Tetragonal VMoS5 from first principles

This crystal was modelled from TiMoO5 (I4mm; itself made from Ta2O5 by substitution) by replacing Ti by V, then replacing O by S.

How was it computed?
The geometry is from PBE (GPAW, 800 eV cutoff) under symmetry constraints. Values from the machine-learned potential PET-MAD-S 1.6 follow a separate relaxation.

Computing times, on virtual CPUs of a shared server
Method | k-points | One run
PBE (GPAW) | 8×8×8 | 3.6 min on 8 CPUs
PET-MAD-S 1.6 | n/a | under 1 s on 1 CPU
One run is the wall time to compute the 7-atom cell from scratch, at fixed geometry with those k-points, plus any analysis of its bands, orbitals and charges, which differs between methods.

A machine-learned potential finds that this structure, once disturbed, distorts and gains at least 137 meV per atom. The density of states is a broadened average over interpolated bands, and can be 20% or more from the value at the Fermi level itself. The formation energy's elemental references include the S8 molecule.

Where are the atoms?
The crystal is tetragonal (I4mm). Its primitive cell in POSCAR format:
VMoS5
1.0
-3.1255 3.1255 5.479
3.1255 -3.1255 5.479
3.1255 3.1255 -5.479
S V Mo
5 1 1
Direct
0.9989 0.9989 0
0.5032 0.9962 0
0.9962 0.5032 0
0.9962 0.9962 0.493
0.5032 0.5032 0.507
0.8022 0.8022 0
0.2002 0.2002 0

What does the calculation predict?
Formation energy (eV/atom): PBE gives −0.240
Volume per atom (Å³): PBE gives 30.58, PET-MAD-S 1.6 gives 30.13
Density of states at E_F (states/eV per atom): PBE gives 0.67

It has no band gap in PBE, and the states at the Fermi level are mainly S p, V d and Mo d.

What is known of its stability?
At 0 K, PET-MAD-S 1.6 finds it unstable, with imaginary vibration at the zone centre (down to 71i cm⁻¹).